Relaxed structures: SrBi2O4

In SrBi2O4, one Bi atom in 8 (site 1 of 2) was replaced by Ti, Ge or Cd. All runs used one cell of 28 atoms, in which the atoms and the lattice relaxed.

SrBi2O4 (C2/m), relaxed in r2SCAN+rVV10 (our DFT code):
{"group": "C2/m", "cell": {"a": 19.221, "b": 4.328, "c": 5.99, "beta": 93.53}, "sites": [["Bi", "4i", 0.0752, 0.5, 0.2743], ["Bi", "4i", 0.101, 0, 0.8121], ["O", "4i", 0.0914, 0, 0.1714], ["O", "4i", 0.0943, 0.5, 0.9261], ["O", "4i", 0.1732, 0.5, 0.4236], ["O", "4i", 0.2056, 0, 0.8501], ["Sr", "4i", 0.2349, 0, 0.2605]]}

SrBi2O4 (started in C2/m), relaxed in LDA (SIESTA):
{"group": "P-1", "cell": {"a": 4.271, "b": 5.814, "c": 9.727, "alpha": 92.24, "beta": 102.67, "gamma": 90.0}, "sites": [["Bi", "2i", 0.1053, 0.7813, 0.2106], ["Bi", "2i", 0.4318, 0.7282, 0.8638], ["O", "2i", 0.093, 0.1656, 0.1858], ["O", "2i", 0.2125, 0.844, 0.4249], ["O", "2i", 0.3324, 0.5502, 0.665], ["O", "2i", 0.4176, 0.0979, 0.8352], ["Sr", "2i", 0.2289, 0.2658, 0.4577]]}

Cd substituting for Bi (site 1 of 2) in SrBi2O4 (C2/m), 1 in 8, spin-polarized, relaxed in r2SCAN+rVV10 (our DFT code) (doubtful):
28
Lattice="-0.5167 -4.3415 5.9807 0.5108 -4.3361 -5.9773 9.5038 2.1756 0.1153" pbc="T T T"
O 2.087 -4.324 -4.974
Bi 8.09 -2.179 -4.775
Sr 4.785 -4.328 -4.355
O 3.654 -2.206 -3.514
O 6.234 -4.326 -2.28
Bi 8.275 -0.005 -1.554
Bi 8.172 -4.332 -1.518
Sr 5.114 -2.071 -1.497
Cd 2.03 -4.348 -0.945
O 4.183 -4.341 -0.919
O 7.947 -2.167 -0.931
O 3.865 0.026 -0.85
O 1.489 -6.425 -0.528
O 1.636 -2.24 -0.496
O 7.693 -4.334 0.54
O 7.761 0 0.526
O 5.582 -6.552 0.964
O 5.586 -2.12 0.958
Bi 7.574 -2.152 1.201
O 1.766 -4.341 1.293
Sr 4.416 -4.339 1.563
Bi 1.272 -6.444 1.652
Bi 1.304 -2.229 1.655
O 3.161 -2.124 2.478
O 5.902 -4.35 3.56
Sr 4.639 -2.263 4.478
Bi 1.344 -4.343 4.881
O 7.411 -2.172 5.048

Cd substituting for Bi (site 1 of 2) in SrBi2O4 (C2/m), 1 in 8, spin-polarized, relaxed in rVV10 (our DFT code):
28
Lattice="-0.5602 -4.407 6.0539 0.5609 -4.4064 -6.0535 9.5975 2.2025 0.0512" pbc="T T T"
O 2.12 -4.392 -5.059
Bi 8.234 -2.225 -4.858
Sr 4.876 -4.399 -4.448
O 3.749 -2.237 -3.618
O 6.329 -4.401 -2.357
Bi 8.327 -4.39 -1.558
Bi 8.382 -0.019 -1.625
Sr 5.17 -2.121 -1.549
Cd 2.06 -4.43 -0.984
O 4.226 -4.415 -0.966
O 8.039 -2.204 -0.982
O 3.909 0.027 -0.886
O 1.347 -6.521 -0.605
O 1.568 -2.279 -0.557
O 7.841 -4.403 0.548
O 7.922 -0.004 0.524
O 5.648 -6.665 0.925
O 5.63 -2.149 0.926
Bi 7.65 -2.181 1.202
O 1.733 -4.417 1.293
Sr 4.459 -4.415 1.53
Bi 1.259 -6.561 1.669
Bi 1.298 -2.26 1.663
O 3.211 -2.167 2.457
O 5.908 -4.414 3.574
Sr 4.657 -2.288 4.497
Bi 1.308 -4.423 4.899
O 7.516 -2.202 5.07

Cd substituting for Bi (site 1 of 2) in SrBi2O4 (C2/m), 1 in 8, spin-polarized, relaxed in SCAN+rVV10 (VASP):
28
Lattice="-0.4854 -4.3497 5.925 0.4722 -4.349 -5.9258 9.4624 2.1891 0.1671" pbc="T T T"
O 2.02 -4.326 -4.935
Bi 8.011 -2.184 -4.656
Sr 4.707 -4.338 -4.278
O 3.574 -2.209 -3.441
O 6.225 -4.338 -2.247
Bi 8.17 -4.342 -1.458
Sr 5.12 -2.072 -1.469
Bi 8.275 -0.007 -1.487
Cd 2.036 -4.341 -0.972
O 4.197 -4.346 -0.904
O 7.913 -2.173 -0.873
O 3.867 0.026 -0.837
O 1.453 -6.424 -0.561
O 1.604 -2.234 -0.515
O 7.662 -4.347 0.601
O 7.731 -0.002 0.594
O 5.53 -6.565 1.004
O 5.533 -2.125 1.001
O 1.744 -4.34 1.279
Bi 7.525 -2.162 1.268
Bi 1.231 -6.449 1.63
Sr 4.377 -4.347 1.583
Bi 1.263 -2.227 1.644
O 3.114 -2.12 2.504
O 5.935 -4.353 3.536
Sr 4.672 -2.265 4.457
Bi 1.375 -4.347 4.804
O 7.427 -2.177 5.054

Cd substituting for Bi (site 1 of 2) in SrBi2O4 (C2/m), 1 in 8, spin-polarized, relaxed in LDA (SIESTA):
28
Lattice="-0.3839 -4.2935 5.7268 0.3661 -4.2587 -5.7034 9.4295 2.1572 0.319" pbc="T T T"
O 1.951 -4.235 -4.767
Bi 7.788 -2.102 -4.193
Sr 4.489 -4.24 -3.975
O 3.361 -2.133 -3.097
O 6.293 -4.282 -2.184
Sr 5.197 -2.04 -1.334
Bi 8.325 -0.02 -1.26
Bi 8.27 -4.238 -1.239
Cd 2.217 -4.325 -1.057
O 4.319 -4.26 -0.836
O 3.986 0.032 -0.752
O 1.252 -6.3 -0.661
O 7.734 -2.127 -0.668
O 1.501 -2.234 -0.619
O 7.76 -4.257 0.844
O 7.798 0.003 0.855
O 5.396 -6.454 1.138
O 5.347 -2.086 1.137
O 1.799 -4.279 1.182
Bi 7.348 -2.132 1.549
Bi 1.141 -6.358 1.583
Sr 4.288 -4.28 1.624
Bi 1.179 -2.182 1.567
O 2.965 -2.056 2.685
O 6.106 -4.26 3.363
Sr 4.862 -2.227 4.38
Bi 1.604 -4.317 4.49
O 7.488 -2.144 5.042
